Relaxed structures: LaBiO3

One point defect at a time was put into LaBiO3: La vacancy; Bi vacancy; O interstitial. The perfect cell has 40 atoms. Its lattice was held, and the atoms relaxed.

LaBiO3 (P21/c), relaxed in r2SCAN:
{"group": "P2_1/c", "cell": {"a": 7.19, "b": 6.227, "c": 7.781, "beta": 100.8}, "sites": [["Bi", "4e", 0.4033, 0.736, 0.0559], ["La", "4e", 0.1439, 0.1988, 0.1584], ["O", "4e", 0.0353, 0.6493, 0.6512], ["O", "4e", 0.3194, 0.1218, 0.4553], ["O", "4e", 0.4809, 0.5573, 0.3129]]}

A neutral La vacancy in LaBiO3 (P21/c), 40-atom cell, spin-polarized, relaxed in PBEsol:
39
Lattice="6.9634 6.327 -0.1245 6.9634 -6.327 -0.1245 -5.8832 0 -7.5106" pbc="T T T"
O -1.204 -3.983 -7.306
O -1.074 2.814 -7.21
Bi 3.744 1.645 -7.099
Bi -3.246 1.729 -7.098
O 1.446 -5.223 -6.749
O 1.02 1.06 -6.511
La 1.618 -1.167 -6.377
O 5.276 -0.413 -6.37
La 1.832 5.104 -6.437
O -2.668 -0.423 -6.292
O -0.089 -2.184 -5.331
La 6.711 1.853 -5.256
O 3.974 -3.796 -5.209
O 4.117 2.567 -5.176
O 7.405 -2.078 -4.892
La -0.326 2.069 -4.93
O 2.927 -0.488 -4.515
Bi 4.885 -1.358 -4.412
Bi 4.836 4.944 -4.449
O 9.664 -0.522 -4.331
O 5.383 0.654 -3.627
O -1.541 0.591 -3.509
Bi 3.156 -4.837 -3.337
Bi 3.25 1.413 -3.347
O 7.946 1.596 -3.125
La 8.36 -1.762 -2.668
O 0.705 2.318 -2.651
O 4.372 -3.126 -2.441
O 3.869 3.664 -2.384
O 10.482 0.216 -1.574
La 6.053 -5.042 -1.419
O 3.888 0.469 -1.404
La 6.186 1.309 -1.34
O 6.768 -0.875 -1.151
O 6.203 5.253 -0.838
Bi 11.194 -1.644 -0.663
Bi 4.124 -1.82 -0.59
O 9.097 3.644 -0.326
O 9.173 -2.217 -0.25

A neutral Bi vacancy in LaBiO3 (P21/c), 40-atom cell, spin-polarized, relaxed in PBEsol:
39
Lattice="6.9634 6.327 -0.1245 6.9634 -6.327 -0.1245 -5.8832 0 -7.5106" pbc="T T T"
O -1.189 -3.761 -7.407
Bi 3.852 1.68 -7.369
Bi -3.258 1.863 -7.177
O -1.065 2.135 -7.138
O 1.236 -5.287 -6.692
La 1.796 5.14 -6.433
La 2.002 -1.215 -6.318
O -2.676 -0.523 -6.166
O 4.402 -0.19 -6.136
O 3.954 -3.078 -5.472
O 1.597 1.041 -5.501
O 6.863 -2 -5.288
O 4.239 2.716 -5.284
La 6.68 1.93 -5.239
O 0.317 -2.172 -5.076
La -0.485 1.875 -4.885
Bi 4.887 -1.517 -4.455
Bi 4.563 4.739 -4.268
O 2.498 5.103 -4.108
O 2.875 -0.966 -3.817
Bi 2.86 1.36 -3.699
O 5.84 0.117 -3.59
O -1.05 0.048 -3.444
O 7.316 2.422 -2.994
O 5.567 -2.821 -2.916
O 0.969 2.11 -2.86
La 0.843 -1.772 -2.726
La 7.82 -1.763 -2.646
O 4.552 3.565 -2.392
La 5.839 1.388 -1.59
La 5.984 -5.032 -1.451
O 10.776 0.31 -1.393
O 3.348 0.531 -1.417
O 6.502 5.305 -0.957
O 6.978 -0.477 -0.819
O 9.014 -2.509 -0.704
O 9.087 3.974 -0.739
Bi 11.288 -1.644 -0.615
Bi 4.023 -1.432 -0.46

A neutral Bi vacancy in LaBiO3 (P21/c), 40-atom cell, spin-polarized, relaxed in r2SCAN:
39
Lattice="7.1869 6.2266 -0.2225 7.1869 -6.2266 -0.2225 -5.9655 0 -7.4624" pbc="T T T"
Bi 4.131 1.649 -7.508
O -1.162 -3.701 -7.445
Bi -3.282 1.82 -7.182
O -1.109 1.93 -7.176
O 1.261 -5.234 -6.732
La 1.887 5.026 -6.499
La 2.228 -1.176 -6.381
O 4.687 -0.147 -6.214
O -2.78 -0.501 -6.104
O 4.246 -3.037 -5.569
O 1.711 1.054 -5.503
O 7.132 -1.959 -5.407
La 6.957 1.932 -5.367
O 4.513 2.746 -5.387
O 0.559 -2.131 -5.144
La -0.435 1.81 -4.91
Bi 5.148 -1.482 -4.55
Bi 4.669 4.652 -4.285
O 2.613 4.979 -4.161
O 3.139 -0.932 -3.908
O 6.109 0.111 -3.658
Bi 2.963 1.36 -3.702
O -1.047 0.014 -3.45
O 7.523 2.477 -3.068
O 5.852 -2.81 -3.048
La 8.126 -1.715 -2.772
La 0.978 -1.647 -2.779
O 1.052 1.99 -2.847
O 4.594 3.472 -2.429
La 6.08 1.395 -1.68
O 11.146 0.278 -1.587
La 6.166 -4.94 -1.541
O 3.26 0.46 -1.477
O 6.706 5.135 -1.092
O 7.361 -0.385 -0.957
O 9.4 -2.431 -0.849
Bi 11.655 -1.635 -0.777
O 2.259 -2.312 -0.664
Bi 4.08 -1.325 -0.411

A neutral O interstitial in LaBiO3 (P21/c), 40-atom cell, relaxed in PBEsol:
{"group": "P-1", "cell": {"a": 9.409, "b": 9.409, "c": 9.54, "alpha": 63.52, "beta": 63.52, "gamma": 84.51}, "sites": [["Bi", "2i", 0.0339, 0.7342, 0.0805], ["Bi", "2i", 0.2363, 0.4165, 0.4314], ["Bi", "2i", 0.2699, 0.0297, 0.5778], ["Bi", "2i", 0.4633, 0.7352, 0.9139], ["La", "2i", 0.1521, 0.8917, 0.3193], ["La", "2i", 0.1573, 0.3565, 0.1302], ["La", "2i", 0.2771, 0.6142, 0.6644], ["La", "2i", 0.4027, 0.1532, 0.8046], ["O", "1c", 0, 0.5, 0], ["O", "2i", 0.0164, 0.511, 0.2915], ["O", "2i", 0.0539, 0.154, 0.744], ["O", "2i", 0.1129, 0.8352, 0.6218], ["O", "2i", 0.1669, 0.1984, 0.4194], ["O", "2i", 0.2321, 0.3419, 0.8337], ["O", "2i", 0.2841, 0.647, 0.8883], ["O", "2i", 0.2856, 0.8675, 0.0291], ["O", "2i", 0.3208, 0.1359, 0.0927], ["O", "2i", 0.336, 0.7136, 0.3594], ["O", "2i", 0.385, 0.4708, 0.154], ["O", "2i", 0.4261, 0.2975, 0.4958], ["O", "2i", 0.4634, 0.0381, 0.3331]]}

A neutral O interstitial in LaBiO3 (P21/c), 40-atom cell, relaxed in r2SCAN:
{"group": "P-1", "cell": {"a": 9.512, "b": 9.512, "c": 9.554, "alpha": 63.03, "beta": 63.03, "gamma": 81.78}, "sites": [["Bi", "2i", 0.0205, 0.7271, 0.0847], ["Bi", "2i", 0.2376, 0.4087, 0.4369], ["Bi", "2i", 0.2745, 0.0266, 0.5716], ["Bi", "2i", 0.4505, 0.7252, 0.9224], ["La", "2i", 0.1421, 0.8893, 0.3165], ["La", "2i", 0.1623, 0.3525, 0.128], ["La", "2i", 0.2792, 0.6168, 0.6601], ["La", "2i", 0.4054, 0.1444, 0.8081], ["O", "1c", 0, 0.5, 0], ["O", "2i", 0.014, 0.5091, 0.2899], ["O", "2i", 0.0746, 0.1668, 0.7357], ["O", "2i", 0.1108, 0.8488, 0.6158], ["O", "2i", 0.1717, 0.2061, 0.4183], ["O", "2i", 0.2401, 0.3466, 0.8269], ["O", "2i", 0.2694, 0.8586, 0.0332], ["O", "2i", 0.285, 0.6422, 0.8894], ["O", "2i", 0.3095, 0.119, 0.1019], ["O", "2i", 0.3403, 0.7257, 0.3555], ["O", "2i", 0.3844, 0.4648, 0.1559], ["O", "2i", 0.4294, 0.2928, 0.4941], ["O", "2i", 0.4746, 0.0544, 0.3228]]}
